Relaxed structures: AuSn2Sb2

Films of AuSn2Sb2 with (001) faces were cut to different thicknesses. Each has the bulk's composition, and bare surfaces. Indices refer to the conventional cell of the ordered crystal (C2/c). The in-plane lattice was held at the bulk's, and all atoms relaxed.

The (001) surface of AuSn2Sb2 (C2/c), 6.5 Å film, relaxed in PBEsol:
10
Lattice="6.8053 -0.0004 0 -3.0291 5.6618 0 0 0 18.791" pbc="T T F"
Sb 3.735 2.033 6.465
Sn 1.658 0.519 7.696
Au 5.795 1.006 7.786
Sn 2.577 4.02 8.163
Sb -0.278 3.566 8.253
Sb 1.954 0.972 10.538
Sn 5.905 0.518 10.628
Au 2.687 3.532 11.006
Sn 0.019 4.019 11.095
Sb 4.747 2.505 12.327

The (001) surface of AuSn2Sb2 (C2/c), 9.8 Å film, relaxed in PBEsol:
15
Lattice="6.8053 -0.0004 0 -3.0291 5.6618 0 0 0 22.0492" pbc="T T F"
Sn -2.277 5.491 6.839
Sb 2.985 1.826 6.865
Au 5.341 1.005 8.019
Sn 1.85 3.996 8.479
Sb -1.055 3.621 8.8
Sb 2.906 1.193 9.793
Sn 0.064 0.583 10.284
Au 3.161 3.656 11.025
Sn 0.631 4.528 11.765
Sb 5.352 2.501 12.256
Sb 1.754 1.483 13.249
Sn 3.606 4.936 13.571
Au 4.157 0.372 14.03
Sb 4.781 2.787 15.185
Sn 0.877 3.537 15.21

The (001) surface of AuSn2Sb2 (C2/c), 13.0 Å film, relaxed in PBEsol:
20
Lattice="6.8053 -0.0004 0 -3.0291 5.6618 0 0 0 25.3073" pbc="T T F"
Sb 3.678 2.125 6.588
Sn 1.433 0.278 7.15
Au 5.762 1.091 8.051
Sn 2.374 4.05 8.383
Sb -0.47 3.683 8.702
Sb 3.291 1.189 9.566
Sn 0.301 0.44 10.486
Au 3.135 3.518 11.147
Sn 0.637 4.613 11.632
Sb 5.447 2.369 12.208
Sb 1.985 1.607 13.099
Sn 3.766 5.025 13.675
Au 4.297 0.458 14.16
Sn 0.326 3.536 14.821
Sb 4.141 2.787 15.742
Sb 1.097 0.293 16.606
Sn 2.029 5.588 16.925
Au 1.67 2.885 17.256
Sn -0.806 3.699 18.157
Sb 3.754 1.851 18.72
